Relaxed structures: Ti2RuAl3

Films of Ti2RuAl3 with (10-10) faces were cut to different thicknesses. Each has the bulk's composition, and bare surfaces. Indices refer to the conventional cell of the ordered crystal (P63/mmc). The in-plane lattice was held at the bulk's, and all atoms relaxed.

Ti2RuAl3 (P63/mmc), relaxed in PBEsol:
{"group": "P6_3/mmc", "cell": {"a": 5.091, "c": 8.146}, "sites": [["Al", "6h", 0.1679, 0.3358, 0.75], ["Ru", "2a", 0, 0, 0], ["Ti", "4f", "1/3", "2/3", 0.0545]]}

The (10-10) surface of Ti2RuAl3 (P63/mmc), 4.4 Å film, relaxed in r2SCAN:
12
Lattice="5.1089 0 0 0 8.1797 0 0 0 15.9613" pbc="T T F"
Al 2.554 2.045 6.491
Ti 0 0.553 6.83
Ti 0 3.537 6.83
Al 1.246 6.135 7.101
Al 3.863 6.135 7.101
Ru 2.554 0 7.981
Ru 2.554 4.09 7.981
Al 1.246 2.045 8.86
Al 3.863 2.045 8.86
Ti 0 4.643 9.131
Ti 0 7.627 9.131
Al 2.554 6.135 9.471

The (10-10) surface of Ti2RuAl3 (P63/mmc), 4.4 Å film, relaxed in PBEsol:
12
Lattice="5.0909 0 0 0 8.1465 0 0 0 15.9613" pbc="T T F"
Al 2.545 2.037 6.494
Ti 0 0.548 6.864
Ti 0 3.525 6.864
Al 1.241 6.11 7.083
Al 3.85 6.11 7.083
Ru 2.545 0 7.981
Ru 2.545 4.073 7.981
Al 1.241 2.037 8.879
Al 3.85 2.037 8.879
Ti 0 4.621 9.098
Ti 0 7.599 9.098
Al 2.545 6.11 9.467

The (10-10) surface of Ti2RuAl3 (P63/mmc), 8.8 Å film, relaxed in r2SCAN:
24
Lattice="5.1089 0 0 0 8.1797 0 0 0 20.3703" pbc="T T F"
Al 2.554 2.045 6.367
Ti 0 0.528 6.807
Ti 0 3.562 6.807
Al 1.243 6.135 7.121
Al 3.866 6.135 7.121
Ru 2.554 4.101 7.913
Ru 2.554 8.169 7.913
Al 1.279 2.045 8.741
Al 3.83 2.045 8.741
Al 2.554 6.135 9.395
Ti 0 4.561 9.505
Ti 0 7.709 9.505
Ti 2.554 0.471 10.865
Ti 2.554 3.619 10.865
Al 0 2.045 10.975
Al 1.275 6.135 11.629
Al 3.834 6.135 11.629
Ru 0 0.011 12.458
Ru 0 4.079 12.458
Al 1.312 2.045 13.249
Al 3.797 2.045 13.249
Ti 2.554 4.617 13.563
Ti 2.554 7.652 13.563
Al 0 6.135 14.003

The (10-10) surface of Ti2RuAl3 (P63/mmc), 8.8 Å film, relaxed in PBEsol:
24
Lattice="5.0909 0 0 0 8.1465 0 0 0 20.3703" pbc="T T F"
Al 2.545 2.037 6.372
Ti 0 0.524 6.842
Ti 0 3.549 6.842
Al 1.239 6.11 7.105
Al 3.852 6.11 7.105
Ru 2.545 4.082 7.916
Ru 2.545 8.138 7.916
Al 1.274 2.037 8.759
Al 3.816 2.037 8.759
Al 2.545 6.11 9.388
Ti 0 4.538 9.509
Ti 0 7.682 9.509
Ti 2.545 0.464 10.861
Ti 2.545 3.609 10.861
Al 0 2.037 10.983
Al 1.271 6.11 11.611
Al 3.82 6.11 11.611
Ru 0 0.009 12.454
Ru 0 4.064 12.454
Al 1.307 2.037 13.266
Al 3.784 2.037 13.266
Ti 2.545 4.597 13.528
Ti 2.545 7.623 13.528
Al 0 6.11 13.998

The (10-10) surface of Ti2RuAl3 (P63/mmc), 13.2 Å film, relaxed in r2SCAN:
36
Lattice="5.1089 0 0 0 8.1797 0 0 0 24.7793" pbc="T T F"
Al 2.554 2.045 6.354
Ti 0 0.529 6.781
Ti 0 3.561 6.781
Al 1.241 6.135 7.128
Al 3.868 6.135 7.128
Ru 2.554 4.102 7.916
Ru 2.554 8.168 7.916
Al 1.282 2.045 8.714
Al 3.827 2.045 8.714
Al 2.554 6.135 9.402
Ti 0 4.569 9.477
Ti 0 7.7 9.477
Ti 2.554 0.454 10.915
Al 0 2.045 10.917
Ti 2.554 3.636 10.915
Al 1.286 6.135 11.629
Al 3.823 6.135 11.629
Ru 0 0 12.39
Ru 0 4.09 12.39
Al 1.286 2.045 13.15
Al 3.823 2.045 13.15
Ti 2.554 4.544 13.864
Al 0 6.135 13.863
Ti 2.554 7.726 13.864
Ti 0 0.479 15.302
Ti 0 3.611 15.302
Al 2.554 2.045 15.378
Al 1.282 6.135 16.065
Al 3.827 6.135 16.065
Ru 2.554 0.012 16.863
Ru 2.554 4.078 16.863
Al 1.241 2.045 17.651
Al 3.868 2.045 17.651
Ti 0 4.619 17.998
Ti 0 7.651 17.998
Al 2.554 6.135 18.426

The (10-10) surface of Ti2RuAl3 (P63/mmc), 13.2 Å film, relaxed in PBEsol:
36
Lattice="5.0909 0 0 0 8.1465 0 0 0 24.7793" pbc="T T F"
Al 2.545 2.037 6.369
Ti 0 0.521 6.83
Ti 0 3.552 6.83
Al 1.237 6.11 7.122
Al 3.854 6.11 7.122
Ru 2.545 4.085 7.926
Ru 2.545 8.135 7.926
Al 1.279 2.037 8.74
Al 3.812 2.037 8.74
Al 2.545 6.11 9.404
Ti 0 4.545 9.485
Ti 0 7.675 9.485
Ti 2.545 0.451 10.921
Al 0 2.037 10.925
Ti 2.545 3.623 10.921
Al 1.284 6.11 11.626
Al 3.807 6.11 11.626
Ru 0 0 12.39
Ru 0 4.073 12.39
Al 1.284 2.037 13.153
Al 3.807 2.037 13.153
Ti 2.545 4.524 13.858
Al 0 6.11 13.855
Ti 2.545 7.696 13.858
Ti 0 0.472 15.295
Ti 0 3.602 15.295
Al 2.545 2.037 15.376
Al 1.279 6.11 16.039
Al 3.812 6.11 16.039
Ru 2.545 0.012 16.853
Ru 2.545 4.062 16.853
Al 1.237 2.037 17.658
Al 3.854 2.037 17.658
Ti 0 4.594 17.95
Ti 0 7.625 17.95
Al 2.545 6.11 18.411
